Relaxed structures: RhNiCu6

One point defect at a time was put into RhNiCu6: Cu vacancy (next to 8 Cu and 4 Ni); H interstitial. The perfect cell has 32 atoms. Its lattice was held, and the atoms relaxed.

RhNiCu6 (P4/mmm), relaxed in PBEsol:
{"group": "P4/mmm", "cell": {"a": 3.583, "c": 7.173}, "sites": [["Cu", "1c", 0.5, 0.5, 0], ["Cu", "1d", 0.5, 0.5, 0.5], ["Cu", "4i", 0, 0.5, 0.2415], ["Ni", "1a", 0, 0, 0], ["Rh", "1b", 0, 0, 0.5]]}

A neutral Cu vacancy (next to 8 Cu and 4 Ni) in RhNiCu6 (P4/mmm), 32-atom cell, relaxed in r2SCAN:
{"group": "I4/mmm", "cell": {"a": 7.186, "c": 14.431}, "sites": [["Cu", "2a", 0, 0, 0], ["Cu", "4c", 0, 0.5, 0], ["Cu", "4d", 0, 0.5, 0.25], ["Cu", "4e", 0, 0, 0.2516], ["Cu", "16n", 0, 0.2466, 0.3817], ["Cu", "16n", 0, 0.2511, 0.1207], ["Ni", "8h", 0.2498, 0.2498, 0], ["Rh", "8f", 0.25, 0.25, 0.25]]}

A neutral Cu vacancy (next to 8 Cu and 4 Ni) in RhNiCu6 (P4/mmm), 32-atom cell, relaxed in PBEsol:
{"group": "I4/mmm", "cell": {"a": 7.167, "c": 14.346}, "sites": [["Cu", "2a", 0, 0, 0], ["Cu", "4c", 0, 0.5, 0], ["Cu", "4d", 0, 0.5, 0.25], ["Cu", "4e", 0, 0, 0.2514], ["Cu", "16n", 0, 0.2465, 0.3815], ["Cu", "16n", 0, 0.2511, 0.1209], ["Ni", "8h", 0.2498, 0.2498, 0], ["Rh", "8f", 0.25, 0.25, 0.25]]}

A neutral H interstitial in RhNiCu6 (P4/mmm), 32-atom cell, relaxed in r2SCAN:
{"group": "Immm", "cell": {"a": 7.186, "b": 7.186, "c": 14.431}, "sites": [["Cu", "4g", 0, 0.2478, 0], ["Cu", "4h", 0, 0.2393, 0.5], ["Cu", "4i", 0, 0, 0.1289], ["Cu", "4i", 0, 0, 0.3709], ["Cu", "4j", 0, 0.5, 0.1306], ["Cu", "4j", 0, 0.5, 0.3662], ["Cu", "8l", 0, 0.2485, 0.2498], ["Cu", "16o", 0.2492, 0.2508, 0.1299], ["H", "2b", 0, 0.5, 0.5], ["Ni", "8m", 0.2487, 0, 0.25], ["Rh", "4e", 0.2481, 0.5, 0.5], ["Rh", "4f", 0.2448, 0.5, 0]]}

A neutral H interstitial in RhNiCu6 (P4/mmm), 32-atom cell, relaxed in PBEsol:
{"group": "Immm", "cell": {"a": 7.167, "b": 7.167, "c": 14.346}, "sites": [["Cu", "4g", 0, 0.2487, 0], ["Cu", "4h", 0, 0.2405, 0.5], ["Cu", "4i", 0, 0, 0.1291], ["Cu", "4i", 0, 0, 0.371], ["Cu", "4j", 0, 0.5, 0.1302], ["Cu", "4j", 0, 0.5, 0.3667], ["Cu", "8l", 0, 0.2487, 0.2499], ["Cu", "16o", 0.2493, 0.2507, 0.1296], ["H", "2b", 0, 0.5, 0.5], ["Ni", "8m", 0.249, 0, 0.2501], ["Rh", "4e", 0.2495, 0.5, 0.5], ["Rh", "4f", 0.2458, 0.5, 0]]}
